Relaxed structures: Lu2Hf2O7

In Lu2Hf2O7, every Hf atom was replaced by Ti or Zr. Each began in the structure of Lu2Hf2O7, and the atoms and the lattice relaxed within its symmetry.

Lu2Hf2O7 (Fd-3m), relaxed in r2SCAN:
{"group": "Fd-3m", "origin": 2, "cell": {"a": 10.363}, "sites": [["Hf", "16d", 0, 0, 0.5], ["Lu", "16c", 0, 0, 0], ["O", "8a", 0.125, 0.125, 0.125], ["O", "48f", 0.091, 0.375, 0.875]]}

Lu2Hf2O7 (Fd-3m), relaxed in PBEsol:
{"group": "Fd-3m", "origin": 2, "cell": {"a": 10.325}, "sites": [["Hf", "16d", 0, 0, 0.5], ["Lu", "16c", 0, 0, 0], ["O", "8a", 0.125, 0.125, 0.125], ["O", "48f", 0.092, 0.375, 0.875]]}

Lu2Hf2O7 (Fd-3m), relaxed in r2SCAN+D3(BJ)-ATM:
{"group": "Fd-3m", "origin": 2, "cell": {"a": 10.345}, "sites": [["Hf", "16d", 0, 0, 0.5], ["Lu", "16c", 0, 0, 0], ["O", "8a", 0.125, 0.125, 0.125], ["O", "48f", 0.0913, 0.375, 0.875]]}

Lu2Ti2O7 (Fd-3m), relaxed in r2SCAN+D3(BJ)-ATM:
{"group": "Fd-3m", "origin": 2, "cell": {"a": 9.979}, "sites": [["Lu", "16c", 0, 0, 0], ["O", "8a", 0.125, 0.125, 0.125], ["O", "48f", 0.0823, 0.375, 0.875], ["Ti", "16d", 0, 0, 0.5]]}

Lu2Zr2O7 (Fd-3m), relaxed in r2SCAN+D3(BJ)-ATM:
{"group": "Fd-3m", "origin": 2, "cell": {"a": 10.376}, "sites": [["Lu", "16c", 0, 0, 0], ["O", "8a", 0.125, 0.125, 0.125], ["O", "48f", 0.0931, 0.375, 0.875], ["Zr", "16d", 0, 0, 0.5]]}

Lu2Ti2O7 (Fd-3m), held on the lattice of Lu2Hf2O7, relaxed in r2SCAN:
{"group": "Fd-3m", "origin": 2, "cell": {"a": 10.363}, "sites": [["Lu", "16c", 0, 0, 0], ["O", "8a", 0.125, 0.125, 0.125], ["O", "48f", 0.0791, 0.375, 0.875], ["Ti", "16d", 0, 0, 0.5]]}

Lu2Ti2O7 (Fd-3m), held on the lattice of Lu2Hf2O7, relaxed in PBEsol:
{"group": "Fd-3m", "origin": 2, "cell": {"a": 10.325}, "sites": [["Lu", "16c", 0, 0, 0], ["O", "8a", 0.125, 0.125, 0.125], ["O", "48f", 0.0794, 0.375, 0.875], ["Ti", "16d", 0, 0, 0.5]]}

Lu2Ti2O7 (Fd-3m), held on the lattice of Lu2Hf2O7, relaxed in r2SCAN+D3(BJ)-ATM:
{"group": "Fd-3m", "origin": 2, "cell": {"a": 10.345}, "sites": [["Lu", "16c", 0, 0, 0], ["O", "8a", 0.125, 0.125, 0.125], ["O", "48f", 0.0793, 0.375, 0.875], ["Ti", "16d", 0, 0, 0.5]]}
